Computed properties of Mg2MnI4Br2 (C2/m)

This crystal was modelled from Mg2MnI6 (P-31m) by replacing 33.3% of the I by Br in an ordered pattern.

How was it computed?
Our DFT code relaxed the cell in r2SCAN+rVV10, with our DFT code's soft PAW datasets, plane waves to 500 eV, Gaussian smearing of 0.02 eV. That geometry also served for G0W0@r2SCAN (VASP).

Computing times, on virtual CPUs of a shared AMD EPYC server
Method | k-points | One run
r2SCAN+rVV10 (our DFT code) | 4×4×4 | 65 s on 2 CPUs
SCAN+rVV10 (VASP) | 4×4×4 | not given
HSE06 (VASP) | 2×2×2 | not given
DD-RSH-CAM (our DFT code) | 2×2×2 | 2.1 min on 1 CPU
G0W0@r2SCAN (VASP) | 3×3×2 | not given
evGW0@r2SCAN (VASP) | 2×2×2 | not given
PBEsol+DMFT (w2dynamics) | 6×6×6 | not given
One run is the wall time to compute the 9-atom cell from scratch, at fixed geometry with those k-points, plus any analysis of its bands, orbitals and charges, which differs between methods. One run of DD-RSH-CAM (our DFT code) leaves out the run for its permittivity. DMFT's k-points and times are for primitive cells, which can have fewer atoms, and one run covers its bands and all the iterations of its loop.

The G0W0@r2SCAN gap is rough, as its basis and k-mesh aren't fully converged. Spin-orbit coupling is left out of the properties listed below, though the crystal holds I. The formation energy's elemental references include the Br2 molecule, the I2 molecule and antiferromagnetic fcc Mn. Bulk Mg2MnI4Br2 was computed with parallel spins. At its relaxed geometry under rVV10, the lower of two antiparallel starts ends within 15 meV per magnetic atom, so the true order is left open.

What does the calculation predict?
Method | Band gap (eV) | Formation energy (eV/atom) | Spin moment per atom (μB) | Volume per atom (Å³)
r2SCAN+rVV10 | 2.50 | −1.487 | 0.56 | 31.91
G0W0@r2SCAN | 4.88 | n/a | n/a | n/a

In r2SCAN+rVV10 the valence edge is mainly I p and Mn d; the conduction edge is mainly Mn d. The self-consistent evGW0@r2SCAN in the program VASP gives a band gap of 5.11 eV. LDA in the program GPAW disagrees on the band gap, giving 1.17 eV. Dynamical mean-field theory (PBEsol+DMFT in w2dynamics; U = 6.8 eV and J = 0.76 eV on Mn d; a static U of 3 eV on Br p and 3 eV on I p) describes the paramagnet at 600 K. Such results depend on U and J, and a gap is typically 0.6 eV off. The paramagnet is an insulator, whose states are 27% Mn d just below the gap and 2% just above. It has a gap of about 3.9 eV and unscreened d moments of up to 4.9 μB.

What is known of its stability?
At 0 K, rVV10 in our DFT code finds no imaginary vibration at the zone centre. Its r2SCAN+rVV10 energy of mixing from Mg2MnI6 and Mg2MnBr6 in the P-31m structure is +9 meV/atom.

Where are the atoms?
The crystal is monoclinic (C2/m). Its primitive cell in fractional coordinates:
a, b, c = 7.005, 6.995, 6.774 Å; α, β, γ = 90.79°, 88.43°, 120.05°
Mg 0.3411 0.6822 0
Mg 0.6589 0.3178 0
Mn 0 0 0
Br 0.3282 0 0.2151
Br 0.6718 0 0.7849
I 0.9959 0.3328 0.2493
I 0.0041 0.6672 0.7507
I 0.6631 0.6672 0.2493
I 0.3369 0.3328 0.7507